MgRuCuZn (Pmmm)

MgRuCuZn was derived from MgRhCuZn (Pmmm) by replacing Rh by Ru.

How was it computed?
Structure relaxed by r2SCAN in the program VASP. Also run on that structure: RPA@r2SCAN (VASP). Relaxed separately: PBEsol (Quantum ESPRESSO) and optPBE-vdW (VASP).

Computing times, on virtual CPUs of a shared Intel Xeon server
Method | k-points | One run
r2SCAN (VASP) | 10×9×9 | not given
PBEsol (Quantum ESPRESSO) | 10×9×9 | 2.3 min on 2 CPUs
optPBE-vdW (VASP) | 10×9×9 | not given
RPA@r2SCAN (VASP) | n/a | not given
One run is the wall time to compute the 4-atom cell from scratch, at fixed geometry with those k-points, plus any analysis of its bands, orbitals and charges, which differs between methods. The RPA's time for a cell covers about twenty starts of its program, on the primitive cell and several k-meshes, which count as one run.

The RPA's numerical error is about 5 meV per atom in a crystal with a clear gap and 15 in one without, or at times three times that, so it doesn't resolve smaller differences. The Fermi velocity is from interpolated bands, which at times puts it 10 to 20% too low. optPBE-vdW is a nonlocal van der Waals functional whose exchange was fitted to molecular dimers. The density of states is a broadened average over interpolated bands, and can be 20% or more from the value at the Fermi level itself.

Where are the atoms?
The crystal is orthorhombic (Pmmm). Its primitive cell in JSON:
{"lattice_angstrom": [[3.3885, 0.0, 0.0], [0.0, 3.9865, 0.0], [0.0, 0.0, 4.0597]], "species": ["Mg", "Cu", "Zn", "Ru"], "fractional": [[0.0, 0.0, 0.0], [0.5, 0.5, 0.0], [0.0, 0.5, 0.5], [0.5, 0.0, 0.5]]}

What does the calculation predict?
Property | r2SCAN | PBEsol | RPA@r2SCAN | optPBE-vdW
Formation energy (eV/atom) | −0.093 | −0.044 | −0.095 | −0.102
Volume per atom (Å³) | 13.71 | 13.50 | n/a | 14.28
Density of states at E_F (states/eV per atom) | 0.40 | 0.44 | n/a | 0.44
Mean Fermi velocity (10⁵ m/s) | 4.6 | 4.3 | n/a | 4.2

It has no band gap in r2SCAN, and the states at the Fermi level are mainly Ru d. The machine-learned potential SevenNet-l3i5 has no result, as it relaxes the crystal to another structure.